Relaxed structures: AgInMo2O8

In AgInMo2O8, every Mo atom was replaced by Cr or W. Each began in the structure of AgInMo2O8, and the atoms and the lattice relaxed within its symmetry.

AgInCr2O8 (I-4), held on the lattice of AgInMo2O8, relaxed in PBE (VASP) (doubtful):
{"group": "I-4", "cell": {"a": 5.165, "c": 11.461}, "sites": [["Ag", "2a", 0, 0, 0], ["Cr", "2b", 0, 0, 0.5], ["Cr", "2d", 0, 0.5, 0.75], ["In", "2c", 0, 0.5, 0.25], ["O", "8g", 0.1149, 0.2422, 0.4169], ["O", "8g", 0.1414, 0.7428, 0.8242]]}
